Crystal record: NdIrSi (P4/nmm)

NdIrSi was built from NdRuSi (P4/nmm) by replacing Ru by Ir.

PBEsol: plane-wave DFT (VASP), gave the structure
r2SCAN+SOC: meta-GGA DFT (VASP), at the PBEsol geometry
SevenNet-l3i5: machine-learned potential, relaxed for itself

Computing times, on virtual CPUs of a shared Intel Xeon server
Method | k-points | One run
PBEsol (VASP) | 9×9×6 | 5 min on 4 CPUs
r2SCAN+SOC (VASP) | 9×9×6 | 11 min on 16 CPUs
r2SCAN (VASP) | 9×9×6 | 6.9 min on 16 CPUs
MS-B86bl (VASP) | 9×9×6 | 4.1 min on 8 CPUs
SevenNet-l3i5 | n/a | under 1 s on 1 CPU
One run is the wall time to compute the 6-atom cell from scratch, at fixed geometry with those k-points, plus any analysis of its bands, orbitals and charges, which differs between methods.

PBEsol: Without U the 4f levels lie too near the Fermi level. r2SCAN+SOC: Without U the 4f levels lie too near the Fermi level; the spins' axis needn't be the easy one; such a functional's orbital moments tend to be too small, by 30 to 50% in metallic Fe and Co and several times over in CoO; the orbital moments and any gap depend on which of an open shell's states the run finds, which needn't be the lowest. Bulk NdIrSi was computed with parallel spins. At its relaxed geometry under PBEsol, one antiparallel start ends within 15 meV per magnetic atom, so the true order is left open.

The crystal is tetragonal (P4/nmm). Its primitive cell in extended XYZ format, in Å:
6
Lattice="4.0617 0 0 0 4.0617 0 0 0 7.0796" pbc="T T T"
Si 2.031 0 5.727
Si 0 2.031 1.352
Ir 0 0 0
Ir 2.031 2.031 0
Nd 2.031 0 2.354
Nd 0 2.031 4.726

At 0 K, SevenNet-l3i5 finds no imaginary vibration in a supercell of 24 atoms.

Property | Method and value
Formation energy (eV/atom) | PBEsol gives −0.919, SevenNet-l3i5 gives −0.966
Spin moment per atom (μB) | PBEsol gives 1.12, r2SCAN+SOC gives 1.17
Volume per atom (Å³) | PBEsol gives 19.47, SevenNet-l3i5 gives 20.87
Bulk modulus (GPa) | SevenNet-l3i5 gives 70

It has no band gap in PBEsol, and the states at the Fermi level are mainly Nd f.